Relaxed structures: Te

Films of Te with (0001) faces were cut to different thicknesses. Each has the bulk's composition, and bare surfaces. The in-plane lattice was held at the bulk's, and all atoms relaxed.

The (0001) surface of Te (P3121), 7.9 Å film, relaxed in PBE (VASP):
4
Lattice="4.5163 0 0 -2.2582 3.9112 0 0 0 18.9533" pbc="T T F"
Te 2.049 2.508 6.9
Te -0.767 3.879 8.529
Te 3.742 1.275 10.425
Te 1.147 3.029 12.053
